Relaxed structures: GeTe

In GeTe, every Te atom was replaced by S or Se. Each began in the structure of GeTe, and the atoms and the lattice relaxed within its symmetry.

GeTe (R-3m), relaxed in LDA (GPAW):
{"group": "R-3m", "cell": {"a": 3.987, "c": 22.555}, "sites": [["Ge", "6c", 0, 0, 0.1287], ["Te", "6c", 0, 0, 0.3968]]}

GeS (R-3m), relaxed in r2SCAN+rVV10 (our DFT code):
{"group": "R-3m", "cell": {"a": 3.607, "c": 22.594}, "sites": [["Ge", "6c", 0, 0, 0.1227], ["S", "6c", 0, 0, 0.4016]]}

GeS (R-3m), relaxed in rVV10 (our DFT code):
{"group": "R-3m", "cell": {"a": 3.691, "c": 23.085}, "sites": [["Ge", "6c", 0, 0, 0.1181], ["S", "6c", 0, 0, 0.3972]]}

GeS (R-3m), relaxed in LDA (GPAW):
{"group": "R-3m", "cell": {"a": 3.577, "c": 21.514}, "sites": [["Ge", "6c", 0, 0, 0.1221], ["S", "6c", 0, 0, 0.3982]]}

GeSe (R-3m), relaxed in LDA (GPAW):
{"group": "R-3m", "cell": {"a": 3.729, "c": 21.923}, "sites": [["Ge", "6c", 0, 0, 0.1244], ["Se", "6c", 0, 0, 0.3969]]}

GeSe (R-3m), held on the lattice of GeTe, relaxed in r2SCAN+rVV10 (our DFT code):
{"group": "R-3m", "cell": {"a": 4.016, "c": 24.426}, "sites": [["Ge", "6c", 0, 0, 0.126], ["Se", "6c", 0, 0, 0.408]]}

GeSe (R-3m), held on the lattice of GeTe, relaxed in rVV10 (our DFT code):
{"group": "R-3m", "cell": {"a": 4.128, "c": 24.435}, "sites": [["Ge", "6c", 0, 0, 0.1207], ["Se", "6c", 0, 0, 0.4018]]}

GeSe (R-3m), held on the lattice of GeTe, relaxed in LDA (GPAW):
{"group": "R-3m", "cell": {"a": 3.987, "c": 22.556}, "sites": [["Ge", "6c", 0, 0, 0.1251], ["Se", "6c", 0, 0, 0.4031]]}
